Relaxed structures: MoSeS

The amount of Bi in MoSeS was varied, by putting it in place of one Mo atom (next to 6 S) in cells of 36 and 12 atoms. In each cell the atoms and the lattice relaxed.

Bi substituting for Mo (next to 6 S) in MoSeS (P-3m1), 8.33% Bi, spin-polarized, relaxed in PBE+D3(BJ) (VASP):
{"group": "P31m", "cell": {"a": 5.683, "c": 24.589}, "sites": [["Bi", "1a", 0, 0, 0.1207], ["Mo", "1a", 0, 0, 0.6289], ["Mo", "2b", "1/3", "2/3", 0.1212], ["Mo", "2b", "1/3", "2/3", 0.6289], ["Mo", "3c", 0, 0.6669, 0.8784], ["Mo", "3c", 0, 0.6671, 0.3716], ["S", "1a", 0, 0, 0.8166], ["S", "1a", 0, 0, 0.9409], ["S", "2b", "1/3", "2/3", 0.8165], ["S", "2b", "1/3", "2/3", 0.9402], ["S", "3c", 0, 0.6145, 0.0556], ["S", "3c", 0, 0.6158, 0.1867], ["Se", "1a", 0, 0, 0.3028], ["Se", "1a", 0, 0, 0.4396], ["Se", "2b", "1/3", "2/3", 0.3037], ["Se", "2b", "1/3", "2/3", 0.4395], ["Se", "3c", 0, 0.6667, 0.5609], ["Se", "3c", 0, 0.6667, 0.697]]}

Bi substituting for Mo (next to 6 S) in MoSeS (P-3m1), 25% Bi, relaxed in PBE+D3(BJ) (VASP):
12
Lattice="3.327 0 0 -1.6635 2.8813 0 0 0 25.112" pbc="T T T"
S 0 1.921 1.164
Bi 1.664 0.96 3.05
S 0 1.921 4.939
Se 1.664 0.96 7.839
Mo 0 1.921 9.498
Se 1.664 0.96 11.154
Se 0 1.921 14.132
Mo 1.664 0.96 15.789
Se 0 1.921 17.446
S 1.664 0.96 20.378
Mo 0 1.921 21.886
S 1.664 0.96 23.397
